Relaxed structures from a DFT study of interstitial H in Ga2O3 (C2/m)

They can include metastable forms and reference structures, such as a clean host or a free molecule. Learned potentials proposed many of the starting structures, and made any amorphous part.

A periodic cell (Ga32HO48, charge +1), relaxed in DD-RSH-CAM:
81
Lattice="7.5168 1.5199 -5.6385 -6.1282 7.5993 -0.0024 4.7396 7.5993 5.6432" pbc="T T T"
O 3.441 6.064 -5.275
Ga 5.347 3.038 -4.597
Ga 5.328 6.063 -4.617
O 7.249 3.036 -4.286
O 1.119 7.594 -4.276
Ga 8.217 4.558 -3.98
Ga 2.094 6.077 -3.981
Ga 2.093 9.116 -3.977
O 5.02 1.511 -3.453
O 5.006 7.6 -3.454
O 5.007 4.552 -3.446
O 2.519 3.031 -2.201
O 2.522 6.079 -2.199
O 8.605 7.61 -2.196
O 2.511 9.117 -2.193
O 2.516 12.158 -2.201
Ga 5.432 4.542 -1.665
Ga -0.688 6.071 -1.667
Ga 5.363 7.528 -1.691
Ga -0.694 9.111 -1.673
Ga 5.362 10.698 -1.69
O 0.295 4.558 -1.368
O 6.403 6.072 -1.368
O 0.278 7.593 -1.356
O 0.281 10.63 -1.37
O 6.404 12.152 -1.365
O 6.322 9.113 -1.185
Ga 2.207 1.52 -1.024
Ga 2.199 4.562 -1.037
Ga 8.324 6.073 -1.038
Ga 2.179 7.593 -1.043
Ga 8.44 9.113 -1.04
Ga 2.177 10.641 -1.043
O 4.086 4.561 -0.372
O -2.041 6.071 -0.378
O 4.073 7.6 -0.367
O -2.038 9.114 -0.374
O 10.26 9.114 -0.375
O 4.071 10.632 -0.368
O 4.091 13.678 -0.373
H 6.14 9.114 -0.129
O 2.051 3.039 0.367
O 2.044 6.083 0.375
O -4.081 7.594 0.36
O 8.189 7.607 0.361
O 2.022 9.114 0.377
O 8.189 10.619 0.361
O 2.043 12.156 0.367
Ga 3.938 6.074 1.041
Ga -2.197 7.591 1.004
Ga 3.866 9.116 1.05
Ga -2.194 10.647 1.025
Ga 3.937 12.158 1.04
Ga 3.96 15.185 1.042
O 5.91 9.116 1.189
O -0.285 4.552 1.361
O 5.856 6.08 1.36
O -0.307 7.587 1.393
O -0.293 10.638 1.359
O 5.856 12.153 1.361
Ga 0.687 6.071 1.649
Ga 6.868 7.565 1.674
Ga 0.662 9.113 1.653
Ga 6.867 10.667 1.675
Ga 0.692 12.15 1.657
O 3.623 4.563 2.201
O 3.655 7.607 2.2
O -2.507 9.106 2.185
O 3.65 10.625 2.196
O 3.621 13.672 2.197
O 1.084 9.096 3.44
O 1.123 12.143 3.436
O 1.124 15.203 3.439
Ga 4.098 7.598 3.979
Ga 4.061 10.639 3.985
Ga -2.074 12.166 3.978
O 5.054 9.126 4.249
O -1.083 13.671 4.275
Ga 0.808 10.632 4.599
Ga 0.817 13.664 4.599
O 2.704 10.623 5.262

A periodic cell (Ga32HO48, charge -1), relaxed in DD-RSH-CAM:
81
Lattice="7.5168 1.5199 -5.6385 -6.1282 7.5993 -0.0024 4.7396 7.5993 5.6432" pbc="T T T"
O 3.429 6.088 -5.265
Ga 5.231 3.04 -4.587
Ga 5.35 6.057 -4.601
O 7.042 3.034 -4.336
O 1.144 7.691 -4.253
Ga 2.085 6.145 -3.971
Ga 8.27 4.395 -3.944
Ga 2.145 9.276 -3.943
H 3.111 10.639 -3.654
O 4.929 1.497 -3.439
O 4.932 4.58 -3.43
O 5.028 7.59 -3.444
O 2.519 3.037 -2.225
O 2.497 6.08 -2.186
O 8.625 7.591 -2.201
O 2.459 9.068 -2.106
O 2.45 12.212 -2.108
Ga 5.441 4.567 -1.675
Ga -0.687 6.072 -1.666
Ga 5.408 7.599 -1.654
Ga -0.687 9.115 -1.69
Ga 5.458 10.639 -1.651
O 0.29 4.558 -1.37
O 0.265 7.593 -1.355
O 0.278 10.639 -1.386
O 6.386 6.093 -1.345
O 6.403 9.104 -1.34
O 6.404 12.173 -1.345
Ga 2.219 1.518 -1.051
Ga 8.314 9.105 -1.055
Ga 2.208 4.549 -1.043
Ga 8.3 6.101 -1.003
Ga 2.17 7.581 -0.998
Ga 2.196 10.64 -1.023
O 4.109 4.575 -0.373
O -2.016 6.047 -0.371
O -2.026 9.115 -0.393
O 10.175 9.099 -0.394
O 4.097 10.647 -0.368
O 4.097 13.701 -0.352
O 4.082 7.597 -0.344
O 2.081 3.088 0.3
O -4.045 7.544 0.304
O 2.05 6.073 0.383
O 8.163 7.593 0.369
O 2.039 9.127 0.424
O 8.142 10.644 0.366
O 2.056 12.163 0.416
Ga 3.94 6.083 1.044
Ga -2.17 7.577 1.013
Ga -2.178 10.643 1.008
Ga 3.942 12.173 1.049
Ga 3.972 15.219 1.037
Ga 3.921 9.121 1.061
O -0.257 7.541 1.34
O -0.265 10.654 1.332
O -0.251 4.457 1.38
O 5.846 6.088 1.375
O 5.837 9.131 1.368
O 5.85 12.203 1.372
Ga 0.687 5.999 1.66
Ga 6.822 7.613 1.658
Ga 0.647 9.099 1.665
Ga 6.796 10.665 1.66
Ga 0.693 12.167 1.67
O 3.627 4.552 2.198
O 3.629 7.6 2.219
O -2.29 9.11 2.18
O 3.648 10.649 2.216
O 3.642 13.697 2.198
O 1.07 9.122 3.445
O 1.105 12.172 3.447
O 1.126 15.195 3.425
Ga 4.047 7.602 4.004
Ga 4.051 10.638 4.007
Ga -2.095 12.165 3.98
O 5.035 9.118 4.282
O -1.114 13.677 4.272
Ga 0.793 10.658 4.602
Ga 0.802 13.685 4.617
O 2.661 10.657 5.245

A periodic cell (Ga32HO48, net moment 1 μB), relaxed in DD-RSH-CAM:
81
Lattice="7.5168 1.5199 -5.6385 -6.1282 7.5993 -0.0024 4.7396 7.5993 5.6432" pbc="T T T"
O 3.44 6.065 -5.277
Ga 5.348 3.038 -4.597
Ga 5.329 6.064 -4.616
O 7.251 3.036 -4.287
O 1.12 7.594 -4.272
Ga 8.22 4.558 -3.979
Ga 2.098 6.077 -3.98
Ga 2.096 9.116 -3.976
O 5.018 1.512 -3.454
O 5.003 7.599 -3.455
O 5.006 4.552 -3.448
O 2.521 3.031 -2.199
O 2.523 6.078 -2.198
O 8.61 7.609 -2.194
O 2.512 9.117 -2.193
O 2.517 12.158 -2.201
Ga 5.428 4.543 -1.666
Ga -0.692 6.071 -1.668
Ga 5.361 7.528 -1.693
Ga -0.698 9.109 -1.674
Ga 5.359 10.699 -1.691
O 0.293 4.558 -1.371
O 6.404 6.071 -1.371
O 0.276 7.593 -1.355
O 0.279 10.629 -1.374
O 6.405 12.153 -1.369
O 6.325 9.113 -1.187
Ga 2.205 1.519 -1.025
Ga 2.197 4.562 -1.037
Ga 8.324 6.073 -1.039
Ga 2.177 7.593 -1.045
Ga 8.437 9.113 -1.041
Ga 2.175 10.64 -1.044
O 4.085 4.56 -0.37
O -2.042 6.072 -0.376
O 4.072 7.6 -0.366
O -2.038 9.113 -0.373
O 10.26 9.114 -0.371
O 4.07 10.633 -0.366
O 4.091 13.679 -0.37
H 6.141 9.115 -0.119
O 2.051 3.037 0.365
O 2.043 6.083 0.372
O -4.082 7.594 0.359
O 8.191 7.606 0.359
O 2.021 9.114 0.372
O 8.191 10.622 0.36
O 2.044 12.155 0.365
Ga 3.938 6.074 1.04
Ga -2.196 7.592 1.005
Ga 3.867 9.116 1.049
Ga -2.193 10.646 1.026
Ga 3.939 12.158 1.039
Ga 3.961 15.186 1.043
O 5.912 9.116 1.189
O -0.284 4.553 1.363
O 5.856 6.079 1.363
O -0.306 7.588 1.4
O -0.292 10.636 1.361
O 5.858 12.153 1.365
Ga 0.692 6.072 1.652
Ga 6.874 7.562 1.675
Ga 0.669 9.112 1.655
Ga 6.873 10.668 1.678
Ga 0.696 12.149 1.658
O 3.62 4.562 2.199
O 3.652 7.606 2.197
O -2.509 9.106 2.184
O 3.647 10.626 2.194
O 3.619 13.672 2.197
O 1.089 9.097 3.442
O 1.126 12.144 3.437
O 1.125 15.202 3.44
Ga 4.091 7.599 3.978
Ga 4.056 10.639 3.983
Ga -2.078 12.167 3.976
O 5.053 9.125 4.242
O -1.085 13.672 4.273
Ga 0.808 10.633 4.598
Ga 0.815 13.664 4.599
O 2.705 10.625 5.264
